Relaxed structures: PbS

In PbS, every S atom was replaced by Se or Te. Each began in the structure of PbS, and the atoms and the lattice relaxed within its symmetry.

PbSe (Fm-3m), held on the lattice of PbS, relaxed in PBE (VASP):
{"group": "Fm-3m", "cell": {"a": 6.007}, "sites": [["Pb", "4a", 0, 0, 0], ["Se", "4b", 0, 0, 0.5]]}
